Relaxed structures: ZnSnO2

Hydrostatic pressure was applied to ZnSnO2. The atoms and the lattice relaxed at each pressure.

ZnSnO2 (P4/nmm), at 4 GPa, relaxed in rev-vdW-DF2 (VASP):
{"group": "P4/nmm", "origin": 2, "cell": {"a": 3.907, "c": 8.423}, "sites": [["O", "2a", 0.25, 0.75, 0], ["O", "2b", 0.25, 0.75, 0.5], ["Sn", "2c", 0.25, 0.25, 0.6322], ["Zn", "2c", 0.25, 0.25, 0.9528]]}

ZnSnO2 (P4/nmm), at 8 GPa, relaxed in rev-vdW-DF2 (VASP):
{"group": "P4/nmm", "origin": 2, "cell": {"a": 3.886, "c": 8.15}, "sites": [["O", "2a", 0.25, 0.75, 0], ["O", "2b", 0.25, 0.75, 0.5], ["Sn", "2c", 0.25, 0.25, 0.6348], ["Zn", "2c", 0.25, 0.25, 0.9559]]}

ZnSnO2 (P4/nmm), at 16 GPa, relaxed in rev-vdW-DF2 (VASP):
{"group": "P4/nmm", "origin": 2, "cell": {"a": 3.82, "c": 7.147}, "sites": [["O", "2a", 0.25, 0.75, 0], ["O", "2b", 0.25, 0.75, 0.5], ["Sn", "2c", 0.25, 0.25, 0.6564], ["Zn", "2c", 0.25, 0.25, 0.0722]]}
